Relaxed structures from a DFT study of Au on Zr's site in ZrO2 (Pca21)

They can include metastable forms and reference structures, such as a clean host or a free molecule. Learned potentials proposed many of the starting structures, and made any amorphous part.

A periodic cell (AuO64Zr31, charge -1), relaxed in DD-RSH-CAM:
96
Lattice="10.5722 0 0 5.2861 -10.1442 0 5.2861 0 -10.1948" pbc="T T T"
Zr 18.654 -6.286 -10.158
Zr 13.371 -6.231 -10.174
Zr 10.709 -3.897 -10.184
Zr 16.03 -3.888 -10.191
Au 10.839 -8.792 -10.003
O 14.67 -9.999 -8.956
O 19.952 -9.877 -9.034
O 12.024 -0.148 -8.959
O 6.696 -0.017 -8.999
O 11.997 -5.269 -8.874
O 17.295 -5.231 -8.894
O 9.357 -4.87 -8.906
O 14.644 -4.897 -8.906
O 16.569 -7.912 -8.407
O 13.891 -7.279 -8.386
O 11.302 -2.857 -8.433
O 6.016 -2.812 -8.417
O 8.628 -2.186 -8.403
O 13.939 -2.163 -8.402
O 8.651 -7.239 -8.336
Zr 18.328 -8.937 -7.683
Zr 10.406 -1.19 -7.674
Zr 5.119 -1.137 -7.709
Zr 13.074 -8.928 -7.562
O 11.272 -7.984 -7.584
Zr 15.689 -6.247 -7.624
Zr 7.763 -3.864 -7.641
Zr 13.045 -3.861 -7.624
Zr 10.368 -6.23 -7.511
O 9.148 -9.957 -6.446
O 14.449 -9.992 -6.399
O 6.445 -5.219 -6.357
O 14.392 -4.897 -6.356
O 6.538 -0.242 -6.403
O 11.778 -0.154 -6.434
O 11.764 -5.214 -6.313
O 9.09 -4.91 -6.346
O 7.223 -7.927 -5.87
O 15.158 -7.271 -5.862
O 12.487 -2.836 -5.872
O 4.573 -2.198 -5.9
O 9.86 -2.231 -5.895
O 7.215 -2.881 -5.842
O 12.67 -8.05 -5.554
O 9.839 -7.186 -5.63
Zr 10.797 -8.907 -5.182
Zr 16.033 -8.971 -5.129
Zr 5.445 -3.851 -5.089
Zr 8.108 -1.201 -5.111
Zr 13.407 -1.172 -5.143
Zr 8.059 -6.272 -5.033
Zr 13.413 -6.25 -5.02
Zr 10.734 -3.859 -5.036
O 9.386 -9.97 -3.887
O 14.689 -9.992 -3.881
O 12.035 -0.135 -3.927
O 6.739 -5.22 -3.788
O 12.053 -5.225 -3.786
O 9.392 -4.923 -3.796
O 14.703 -4.932 -3.804
O 6.731 -0.188 -3.845
O 8.681 -2.273 -3.377
O 3.377 -2.231 -3.361
O 11.254 -7.954 -3.267
O 6.013 -7.944 -3.327
O 11.311 -2.861 -3.287
O 6.019 -2.843 -3.318
O 8.588 -7.272 -3.199
O 13.964 -7.267 -3.225
Zr 7.735 -9.028 -2.568
Zr 13.039 -8.969 -2.581
Zr 5.124 -1.164 -2.599
Zr 5.147 -6.309 -2.509
Zr 10.387 -6.295 -2.531
Zr 7.776 -3.87 -2.543
Zr 13.064 -3.876 -2.513
Zr 10.406 -1.165 -2.515
O 8.954 -0.032 -1.45
O 1.409 -0.42 -1.448
O 9.162 -9.947 -1.305
O 11.739 -5.265 -1.258
O 3.834 -4.977 -1.261
O 9.103 -4.904 -1.253
O 6.42 -0.163 -1.297
O 6.473 -5.244 -1.237
O 7.184 -2.858 -0.775
O 4.532 -2.243 -0.807
O 9.855 -2.245 -0.758
O 7.133 -7.954 -0.709
O 12.486 -7.946 -0.743
O 4.555 -7.316 -0.686
O 9.801 -7.278 -0.717
O 1.955 -2.947 -0.706
Zr 2.814 -1.18 -0.066
Zr 10.724 -8.957 -0.02
Zr 8.071 -1.186 -0.047

A periodic cell (AuO64Zr31, charge -2, net moment 1 μB), relaxed in DD-RSH-CAM:
96
Lattice="10.5722 0 0 5.2861 -10.1442 0 5.2861 0 -10.1948" pbc="T T T"
Zr 18.672 -6.269 -10.185
Zr 10.7 -3.887 -10.191
Zr 16.025 -3.891 -10.177
Au 10.814 -8.765 -10.033
O 11.984 -0.179 -8.952
O 14.661 -10.002 -8.95
O 19.867 -9.986 -8.946
O 11.992 -5.287 -8.885
O 17.289 -5.242 -8.897
O 9.352 -4.886 -8.915
O 14.65 -4.92 -8.906
O 6.736 -0.146 -8.908
O 16.567 -7.936 -8.396
O 8.648 -7.26 -8.352
O 13.887 -7.309 -8.403
O 11.295 -2.877 -8.415
O 6.005 -2.848 -8.395
O 8.647 -2.218 -8.396
O 13.938 -2.236 -8.397
Zr 18.342 -8.973 -7.694
Zr 10.398 -1.2 -7.674
Zr 5.117 -1.146 -7.696
Zr 13.047 -8.968 -7.586
O 11.254 -8.016 -7.62
Zr 15.686 -6.266 -7.634
Zr 7.757 -3.879 -7.646
Zr 13.042 -3.892 -7.628
Zr 10.364 -6.257 -7.537
O 9.147 -9.963 -6.402
O 14.437 -10.003 -6.398
O 6.443 -5.233 -6.362
O 9.093 -4.919 -6.359
O 14.392 -4.913 -6.362
O 6.522 -0.247 -6.354
O 11.783 -0.168 -6.429
O 11.759 -5.235 -6.32
O 7.229 -7.936 -5.872
O 15.153 -7.281 -5.867
O 12.494 -2.851 -5.856
O 4.569 -2.208 -5.877
O 9.86 -2.231 -5.877
O 7.219 -2.886 -5.839
O 9.845 -7.191 -5.652
O 12.654 -8.047 -5.571
Zr 10.791 -8.914 -5.168
Zr 16.04 -8.972 -5.131
Zr 5.448 -3.862 -5.089
Zr 8.102 -1.201 -5.098
Zr 13.404 -1.178 -5.121
Zr 8.065 -6.278 -5.044
Zr 13.406 -6.258 -5.03
Zr 10.736 -3.866 -5.049
O 9.397 -9.974 -3.866
O 14.692 -9.984 -3.869
O 12.032 -0.129 -3.914
O 6.754 -5.203 -3.803
O 12.047 -5.222 -3.79
O 9.396 -4.909 -3.803
O 14.697 -4.925 -3.816
O 6.741 -0.181 -3.819
O 6.017 -7.918 -3.358
O 8.669 -2.256 -3.359
O 11.263 -7.947 -3.264
O 6.01 -2.837 -3.314
O 11.296 -2.849 -3.29
O 3.367 -2.215 -3.334
O 8.619 -7.268 -3.24
O 13.953 -7.265 -3.245
Zr 7.741 -8.993 -2.558
Zr 13.043 -8.964 -2.564
Zr 5.125 -1.158 -2.576
Zr 5.134 -6.294 -2.506
Zr 10.395 -6.283 -2.538
Zr 7.771 -3.866 -2.538
Zr 13.052 -3.861 -2.515
Zr 10.407 -1.156 -2.503
O 1.395 -0.392 -1.427
O 8.962 -0.023 -1.425
O 9.158 -9.933 -1.291
O 11.751 -5.253 -1.262
O 6.465 -5.208 -1.256
O 3.827 -4.881 -1.273
O 9.104 -4.904 -1.261
O 6.423 -0.154 -1.286
O 7.228 -7.882 -0.83
O 4.519 -7.187 -0.753
O 7.182 -2.853 -0.765
O 4.543 -2.213 -0.779
O 12.5 -7.955 -0.732
O 9.853 -7.255 -0.719
O 1.939 -2.928 -0.7
O 9.855 -2.245 -0.748
Zr 10.719 -8.953 -0.016
Zr 8.075 -6.253 0
Zr 2.793 -1.165 -0.041
Zr 8.077 -1.186 -0.014

A periodic cell (AuO64Zr31, charge -3), relaxed in DD-RSH-CAM:
96
Lattice="10.5722 0 0 5.2861 -10.1442 0 5.2861 0 -10.1948" pbc="T T T"
Zr 13.36 -6.244 -10.183
Zr 10.691 -3.853 -10.175
Zr 16.024 -3.892 -10.154
Zr 13.39 -1.169 -10.165
Au 11.208 -8.188 -9.741
O 19.81 -10.066 -8.855
O 14.638 -10.005 -8.93
O 12.015 -5.251 -8.876
O 17.297 -5.256 -8.898
O 14.666 -4.951 -8.909
O 9.375 -4.932 -8.917
O 11.951 -0.196 -8.944
O 6.796 -0.346 -8.75
O 16.561 -7.959 -8.39
O 8.633 -7.276 -8.367
O 13.879 -7.325 -8.397
O 5.994 -2.902 -8.365
O 11.306 -2.872 -8.388
O 8.691 -2.287 -8.413
O 13.959 -2.306 -8.404
Zr 18.361 -9.01 -7.697
O 11.158 -8.118 -7.676
Zr 10.384 -1.213 -7.667
Zr 5.122 -1.144 -7.678
Zr 13.027 -9.013 -7.582
Zr 15.692 -6.292 -7.64
Zr 7.746 -3.89 -7.642
Zr 13.051 -3.903 -7.619
Zr 10.351 -6.257 -7.54
O 14.414 -10.028 -6.384
O 6.44 -5.253 -6.354
O 9.091 -4.937 -6.362
O 14.396 -4.928 -6.363
O 11.784 -0.195 -6.422
O 9.142 -9.975 -6.344
O 11.745 -5.248 -6.318
O 6.49 -0.238 -6.269
O 7.234 -7.95 -5.888
O 15.138 -7.309 -5.896
O 4.561 -2.234 -5.855
O 9.859 -2.241 -5.86
O 7.222 -2.886 -5.84
O 12.499 -2.872 -5.831
O 12.598 -8.014 -5.658
O 9.852 -7.212 -5.7
Zr 16.04 -8.979 -5.146
Zr 10.776 -8.932 -5.106
Zr 13.398 -6.271 -5.053
Zr 5.457 -3.879 -5.083
Zr 8.097 -1.205 -5.059
Zr 13.407 -1.204 -5.101
Zr 8.07 -6.302 -5.046
Zr 10.736 -3.869 -5.034
O 14.716 -9.993 -3.852
O 12.034 -0.149 -3.902
O 9.415 -9.999 -3.831
O 6.787 -5.187 -3.802
O 12.056 -5.221 -3.788
O 9.412 -4.918 -3.797
O 14.708 -4.931 -3.813
O 6.775 -0.154 -3.769
O 6.032 -7.898 -3.455
O 11.288 -7.931 -3.261
O 8.686 -7.311 -3.325
O 13.953 -7.292 -3.336
O 6.011 -2.82 -3.316
O 11.292 -2.84 -3.277
O 8.668 -2.257 -3.337
O 3.366 -2.215 -3.303
Zr 7.748 -8.997 -2.591
Zr 13.077 -8.941 -2.509
Zr 5.137 -6.318 -2.512
Zr 10.397 -6.283 -2.528
Zr 7.761 -3.856 -2.515
Zr 13.045 -3.858 -2.506
Zr 5.136 -1.162 -2.529
Zr 10.422 -1.136 -2.461
O 1.356 -0.294 -1.372
O 8.969 -0.024 -1.397
O 9.131 -9.908 -1.268
O 6.417 -5.158 -1.25
O 11.75 -5.244 -1.258
O 9.09 -4.9 -1.259
O 3.815 -4.822 -1.255
O 6.416 -0.137 -1.26
O 7.245 -7.675 -1.132
O 4.384 -7.234 -0.932
O 7.171 -2.828 -0.755
O 4.539 -2.179 -0.757
O 12.455 -7.945 -0.726
O 9.85 -7.248 -0.711
O 1.917 -2.893 -0.701
O 9.857 -2.25 -0.732
Zr 10.7 -8.955 0.001
Zr 13.407 -6.276 -0.008
Zr 2.748 -1.14 -0.011
